Relaxed structures: Ga4GeSb2Se

In Ga4GeSb2Se, every Sb atom was replaced by P, As or Bi. Each began in the structure of Ga4GeSb2Se, and the atoms and the lattice relaxed within its symmetry.

Ga4GeSb2Se (I-42m), relaxed in r2SCAN+rVV10+SOC (our DFT code):
{"group": "I-42m", "cell": {"a": 5.921, "c": 11.856}, "sites": [["Ga", "8i", 0.2395, 0.2395, 0.8819], ["Ge", "2a", 0, 0, 0], ["Sb", "4d", 0, 0.5, 0.25], ["Se", "2b", 0, 0, 0.5]]}

Ga4GeSb2Se (I-42m), relaxed in PBEsol0 (VASP):
{"group": "I-42m", "cell": {"a": 5.888, "c": 11.798}, "sites": [["Ga", "8i", 0.2402, 0.2402, 0.8818], ["Ge", "2a", 0, 0, 0], ["Sb", "4d", 0, 0.5, 0.25], ["Se", "2b", 0, 0, 0.5]]}

Ga4GeP2Se (I-42m), relaxed in PBEsol (our DFT code):
{"group": "I-42m", "cell": {"a": 5.564, "c": 11.24}, "sites": [["Ga", "8i", 0.2398, 0.2398, 0.8688], ["Ge", "2a", 0, 0, 0], ["P", "4d", 0, 0.5, 0.25], ["Se", "2b", 0, 0, 0.5]]}

Ga4GeP2Se (I-42m), relaxed in HSE06 (our DFT code):
{"group": "I-42m", "cell": {"a": 5.593, "c": 11.297}, "sites": [["Ga", "8i", 0.2395, 0.2395, 0.8689], ["Ge", "2a", 0, 0, 0], ["P", "4d", 0, 0.5, 0.25], ["Se", "2b", 0, 0, 0.5]]}

Ga4GeAs2Se (I-42m), relaxed in PBEsol (our DFT code):
{"group": "I-42m", "cell": {"a": 5.687, "c": 11.443}, "sites": [["As", "4d", 0, 0.5, 0.25], ["Ga", "8i", 0.2399, 0.2399, 0.8733], ["Ge", "2a", 0, 0, 0], ["Se", "2b", 0, 0, 0.5]]}

Ga4GeAs2Se (I-42m), relaxed in PBEsol0 (VASP):
{"group": "I-42m", "cell": {"a": 5.645, "c": 11.361}, "sites": [["As", "4d", 0, 0.5, 0.25], ["Ga", "8i", 0.2399, 0.2399, 0.8732], ["Ge", "2a", 0, 0, 0], ["Se", "2b", 0, 0, 0.5]]}

Ga4GeBi2Se (I-42m), relaxed in PBEsol (our DFT code):
{"group": "I-42m", "cell": {"a": 6.031, "c": 12.127}, "sites": [["Bi", "4d", 0, 0.5, 0.25], ["Ga", "8i", 0.2407, 0.2407, 0.8857], ["Ge", "2a", 0, 0, 0], ["Se", "2b", 0, 0, 0.5]]}

Ga4GeBi2Se (I-42m), relaxed in r2SCAN+rVV10+SOC (our DFT code):
{"group": "I-42m", "cell": {"a": 6.019, "c": 12.125}, "sites": [["Bi", "4d", 0, 0.5, 0.25], ["Ga", "8i", 0.2398, 0.2398, 0.8857], ["Ge", "2a", 0, 0, 0], ["Se", "2b", 0, 0, 0.5]]}

Ga4GeBi2Se (I-42m), relaxed in HSE06 (our DFT code):
{"group": "I-42m", "cell": {"a": 6.06, "c": 12.18}, "sites": [["Bi", "4d", 0, 0.5, 0.25], ["Ga", "8i", 0.2399, 0.2399, 0.885], ["Ge", "2a", 0, 0, 0], ["Se", "2b", 0, 0, 0.5]]}

Ga4GeAs2Se (I-42m), held on the lattice of Ga4GeSb2Se, relaxed in r2SCAN (our DFT code):
{"group": "I-42m", "cell": {"a": 5.948, "c": 11.909}, "sites": [["As", "4d", 0, 0.5, 0.25], ["Ga", "8i", 0.2374, 0.2374, 0.8726], ["Ge", "2a", 0, 0, 0], ["Se", "2b", 0, 0, 0.5]]}

Ga4GeAs2Se (I-42m), held on the lattice of Ga4GeSb2Se, relaxed in PBEsol (our DFT code):
{"group": "I-42m", "cell": {"a": 5.931, "c": 11.874}, "sites": [["As", "4d", 0, 0.5, 0.25], ["Ga", "8i", 0.2385, 0.2385, 0.8727], ["Ge", "2a", 0, 0, 0], ["Se", "2b", 0, 0, 0.5]]}

Ga4GeAs2Se (I-42m), held on the lattice of Ga4GeSb2Se, relaxed in HSE06 (our DFT code):
{"group": "I-42m", "cell": {"a": 5.96, "c": 11.941}, "sites": [["As", "4d", 0, 0.5, 0.25], ["Ga", "8i", 0.2377, 0.2377, 0.8725], ["Ge", "2a", 0, 0, 0], ["Se", "2b", 0, 0, 0.5]]}
